Relaxed structures: V2FeGa

One point defect at a time was put into V2FeGa: Fe-on-V antisite (site 1 of 2); V vacancy (site 2 of 2). The perfect cell has 32 atoms. Its lattice was held, and the atoms relaxed.

A neutral Fe-on-V antisite (site 1 of 2) in V2FeGa (Ama2), 32-atom cell, relaxed in r2SCAN:
32
Lattice="-4.574 0 -6.5396 4.574 0 -6.5396 4.574 -6.6017 0" pbc="T T T"
Fe 0 0 -13.024
Ga 3.441 -4.902 -11.489
Ga 1.133 -1.7 -11.489
V 5.726 -5.821 -10.657
V -1.152 -0.781 -10.657
V 0.015 -3.306 -9.802
V 2.287 -3.301 -9.802
V 4.559 -3.295 -9.802
Fe 3.42 -5.754 -9.041
Fe 1.154 -0.848 -9.041
Ga 1.115 -5.041 -8.181
Ga 5.715 -5.003 -8.217
Ga -1.141 -1.599 -8.217
Ga 3.459 -1.561 -8.181
V -1.143 -4.083 -7.376
V 3.419 -4.073 -7.385
V 1.155 -2.529 -7.385
V 5.717 -2.519 -7.376
V 2.298 -6.599 -6.53
V 0 0 -6.549
V 2.276 -0.003 -6.53
Fe 1.151 -4.159 -5.768
Fe 5.732 -4.149 -5.776
Fe -1.158 -2.453 -5.776
Fe 3.423 -2.443 -5.768
Ga 3.446 -4.892 -4.948
Ga 1.128 -1.71 -4.948
V 5.728 -5.833 -4.097
V -1.154 -0.769 -4.097
V 2.287 -3.301 -3.277
Fe 3.41 -5.756 -2.507
Fe 1.164 -0.845 -2.507

A neutral Fe-on-V antisite (site 1 of 2) in V2FeGa (Ama2), 32-atom cell, relaxed in PBEsol:
32
Lattice="-4.5526 0 -6.5184 4.5526 0 -6.5184 4.5526 -6.5584 0" pbc="T T T"
Fe 0 0 -12.982
Ga 3.422 -4.87 -11.449
Ga 1.13 -1.688 -11.449
V 5.697 -5.78 -10.62
V -1.144 -0.778 -10.62
V 0.014 -3.286 -9.773
V 2.276 -3.279 -9.773
V 4.538 -3.273 -9.773
Fe 3.405 -5.718 -9.012
Fe 1.147 -0.841 -9.012
Ga 1.112 -5.006 -8.156
Ga 5.688 -4.966 -8.19
Ga -1.136 -1.592 -8.19
Ga 3.441 -1.553 -8.156
V 3.404 -4.049 -7.358
V 1.148 -2.51 -7.358
V -1.136 -4.06 -7.348
V 5.689 -2.498 -7.348
V 2.29 -6.557 -6.514
V 0 0 -6.531
V 2.263 -0.002 -6.514
Fe 5.704 -4.119 -5.757
Fe -1.151 -2.439 -5.757
Fe 1.144 -4.131 -5.75
Fe 3.409 -2.428 -5.75
Ga 3.429 -4.861 -4.932
Ga 1.123 -1.697 -4.932
V 5.7 -5.793 -4.081
V -1.147 -0.766 -4.081
V 2.276 -3.279 -3.269
Fe 3.395 -5.719 -2.501
Fe 1.158 -0.839 -2.501

A neutral V vacancy (site 2 of 2) in V2FeGa (Ama2), 32-atom cell, relaxed in r2SCAN:
31
Lattice="-4.574 0 -6.5396 4.574 0 -6.5396 4.574 -6.6017 0" pbc="T T T"
Ga 1.143 -1.645 -11.475
Ga 3.528 -4.928 -11.434
V -1.159 -0.768 -10.588
V 2.312 -3.295 -9.838
Fe 3.356 -5.803 -8.989
Fe 1.143 -0.918 -9.016
Ga 5.717 -5.084 -8.377
Ga 1.143 -4.952 -8.221
Ga -1.148 -1.619 -8.183
Ga 3.435 -1.619 -8.183
V 5.717 -2.569 -7.363
V 1.143 -2.492 -7.388
V 3.466 -4.084 -7.35
V 2.29 -6.586 -6.593
V 4.554 -6.561 -6.541
V 6.881 -6.561 -6.541
Fe 1.143 -4.162 -5.807
Fe 5.717 -4.157 -5.776
Fe -1.16 -2.462 -5.756
Fe 3.447 -2.462 -5.756
Ga 1.143 -1.681 -4.966
Ga 3.333 -4.928 -4.895
V 5.717 -5.805 -4.113
V -1.128 -0.768 -4.049
V 4.549 -3.295 -3.299
V 0.005 -3.245 -3.276
V 2.282 -3.245 -3.276
Fe 1.143 -0.837 -2.502
Fe 3.505 -5.803 -2.449
V 3.395 -4.084 -0.81
V 4.571 -6.586 -0.053

A neutral V vacancy (site 2 of 2) in V2FeGa (Ama2), 32-atom cell, relaxed in PBEsol:
31
Lattice="-4.5526 0 -6.5184 4.5526 0 -6.5184 4.5526 -6.5584 0" pbc="T T T"
Ga 3.524 -4.904 -11.39
Ga 1.138 -1.62 -11.43
V -1.16 -0.773 -10.551
V 2.3 -3.274 -9.814
Fe 3.345 -5.762 -8.962
Fe 1.138 -0.908 -8.994
Ga 5.691 -5.053 -8.358
Ga 1.138 -4.915 -8.195
Ga -1.139 -1.612 -8.155
Ga 3.416 -1.612 -8.155
V 1.138 -2.471 -7.364
V 3.452 -4.065 -7.319
V 5.691 -2.549 -7.333
V 2.278 -6.543 -6.578
V 4.532 -6.514 -6.521
V 6.849 -6.514 -6.521
Fe 1.138 -4.13 -5.79
Fe 5.691 -4.128 -5.757
Fe -1.156 -2.445 -5.733
Fe 3.432 -2.445 -5.733
Ga 1.138 -1.669 -4.956
Ga 3.305 -4.904 -4.872
V 5.691 -5.761 -4.099
V -1.116 -0.773 -4.033
V 4.529 -3.274 -3.296
V 0.007 -3.221 -3.266
V 2.269 -3.221 -3.266
Fe 1.138 -0.829 -2.496
Fe 3.484 -5.762 -2.443
V 3.377 -4.065 -0.8
V 4.551 -6.543 -0.059
